Relaxed structures: MgZnO2

In MgZnO2, one Zn atom in 8 was replaced by Mn or Ag. All runs used one cell of 32 atoms, in which the atoms and the lattice relaxed.

Mn substituting for Zn in MgZnO2 (P-4m2), 1 in 8, spin-polarized, relaxed in LDA (VASP):
{"group": "I-42m", "cell": {"a": 9.103, "c": 8.886}, "sites": [["Mg", "16j", 0.0002, 0.2505, 0.7492], ["Mn", "2a", 0, 0, 0], ["O", "8i", 0.1248, 0.1248, 0.6259], ["O", "8i", 0.1271, 0.1271, 0.1281], ["O", "16j", 0.1246, 0.3749, 0.8742], ["Zn", "2b", 0, 0, 0.5], ["Zn", "4c", 0, 0.5, 0], ["Zn", "8i", 0.2496, 0.2496, 0.4994]]}

Ag substituting for Zn in MgZnO2 (P-4m2), 1 in 8, spin-polarized, relaxed in LDA (VASP):
{"group": "I-42m", "cell": {"a": 9.098, "c": 9.001}, "sites": [["Ag", "2a", 0, 0, 0], ["Mg", "16j", 0.0016, 0.2522, 0.746], ["O", "8i", 0.1247, 0.1247, 0.624], ["O", "8i", 0.1368, 0.1368, 0.1406], ["O", "16j", 0.1233, 0.3744, 0.8754], ["Zn", "2b", 0, 0, 0.5], ["Zn", "4c", 0, 0.5, 0], ["Zn", "8i", 0.2499, 0.2499, 0.9987]]}
